Computed properties of WPt4Ir3 (I4/mmm)

This crystal was modelled from WPt4Cu3 (I4/mmm) by replacing Cu by Ir.

How was it computed?
The geometry is from r2SCAN (our DFT code, 500 eV cutoff) under symmetry constraints. Single-point runs followed with the hybrid HSE06 (our DFT code). Values from PBEsol (our DFT code) and the machine-learned potential PET-OMat-S follow a separate relaxation.

Computing times, on virtual CPUs of a shared AMD EPYC server
Method | k-points | One run
r2SCAN (our DFT code) | 10×10×10 | 2.1 min on 1 CPU
r2SCAN (VASP) | 10×10×10 | not given
PBEsol (our DFT code) | 10×10×10 | 1.8 min on 1 CPU
r2SCAN (our DFT code, second run) | 10×10×10 | 70 s on 1 CPU
HSE06 (our DFT code) | 8×8×8 | 2.3 min on 12 CPUs
HSE12s (our DFT code) | 8×8×8 | 84 s on 12 CPUs
PET-OMat-S | n/a | under 1 s on 1 CPU
One run is the wall time to compute the 8-atom cell from scratch, at fixed geometry with those k-points, plus any analysis of its bands, orbitals and charges, which differs between methods.

HSE06 tends to make a metal's bands too wide and its moments too large, so a GGA is often nearer to measurement. The density of states is a broadened average over interpolated bands, and can be 20% or more from the value at the Fermi level itself.

Where are the atoms?
data_WPt4Ir3
_symmetry_space_group_name_H-M 'I4/mmm'
_symmetry_Int_Tables_number 139
_cell_length_a 3.898
_cell_length_b 3.898
_cell_length_c 15.691
_cell_angle_alpha 90
_cell_angle_beta 90
_cell_angle_gamma 90
loop_
_atom_site_label
_atom_site_fract_x
_atom_site_fract_y
_atom_site_fract_z
Ir1 0 0 0.5
Ir2 0 0 0.2564
W1 0 0 0
Pt1 0 0.5 0.1219

What is known of its stability?
At 0 K, PBEsol finds no imaginary vibration at the zone centre.

What does the calculation predict?
Property | r2SCAN | HSE06 | PBEsol | PET-OMat-S
Formation energy (eV/atom) | −0.041 | n/a | −0.056 | −0.062
Volume per atom (Å³) | 14.90 | n/a | 14.70 | 15.22
Bulk modulus (GPa) | n/a | n/a | n/a | 284
Density of states at E_F (states/eV per atom) | 0.97 | 0.68 | 1.04 | n/a
Highest phonon at Γ (cm⁻¹) | n/a | n/a | 188 | 178

It has no band gap in r2SCAN, and the states at the Fermi level are mainly Ir d and Pt d. It has none in HSE06 or HSE12s either.